Computed properties of LaClBrI (R3m)

LaClBrI was modelled from LaFBrI (R3m) by replacing F by Cl.

How was it computed?
HSE06+D3: hybrid DFT (VASP), gave the structure
r2SCAN+D3(BJ): meta-GGA DFT (our DFT code), relaxed for itself
PET-MAD-S 1.6+D3(BJ): machine-learned potential, relaxed for itself

Computing times, on virtual CPUs of a shared Intel Xeon server
Method | k-points | One run
HSE06+D3 (VASP) | 3×3×3 | not given
r2SCAN+D3(BJ) (our DFT code) | 7×7×7 | 86 s on 1 CPU
LAK (VASP) | 7×7×7 | not given
DD-PBE0 (VASP) | 4×4×4 | not given
PET-MAD-S 1.6+D3(BJ) | n/a | under 1 s on 1 CPU
One run is the wall time to compute the 4-atom cell from scratch, at fixed geometry with those k-points, plus any analysis of its bands, orbitals and charges, which differs between methods. One run of DD-PBE0 (VASP) leaves out the run for its permittivity. Semilocal runs correct the energies, forces and stresses of HSE06+D3 (VASP) for a coarse k-mesh, and a single run's time leaves them out.

The cell's proportions changed by 25% as it relaxed. A machine-learned potential finds that this structure, once disturbed, distorts and gains at least 114 meV per atom. Spin-orbit coupling is left out of the properties listed below, though the crystal holds I. The formation energy's elemental references include the Br2 molecule and the I2 molecule. HSE06+D3 (VASP): In tests on layered crystals, this functional mostly had a layer's own lattice within 1%, but put the layers 2 to 3% too far apart. The HSE06+D3 k-mesh is coarse, which can put its gap about 0.1 eV off.

Where are the atoms?
data_LaClBrI
_symmetry_space_group_name_H-M 'R3m'
_symmetry_Int_Tables_number 160
_cell_length_a 4.81
_cell_length_b 4.81
_cell_length_c 21.242
_cell_angle_alpha 90
_cell_angle_beta 90
_cell_angle_gamma 120
loop_
_atom_site_label
_atom_site_fract_x
_atom_site_fract_y
_atom_site_fract_z
Cl1 0 0 0.6638
Br1 0 0 0.2499
I1 0 0 0.4325
La1 0 0 0

What does the calculation predict?
Property | Method and value
Band gap (eV) | HSE06+D3 gives 3.79, r2SCAN+D3(BJ) gives 2.71
Formation energy (eV/atom) | r2SCAN+D3(BJ) gives −2.305, PET-MAD-S 1.6+D3(BJ) gives −2.315
Volume per atom (Å³) | HSE06+D3 gives 35.46, r2SCAN+D3(BJ) gives 34.72, PET-MAD-S 1.6+D3(BJ) gives 33.31
Bulk modulus (GPa) | PET-MAD-S 1.6+D3(BJ) gives 26

In HSE06+D3 the gap is indirect; the valence edge is mainly I p and Br p.

What is known of its stability?
At 0 K, HSE06+D3 finds no imaginary vibration at the zone centre, though PET-MAD-S 1.6+D3(BJ) finds it unstable, with imaginary vibration in a supercell of 32 atoms (down to 44i cm⁻¹).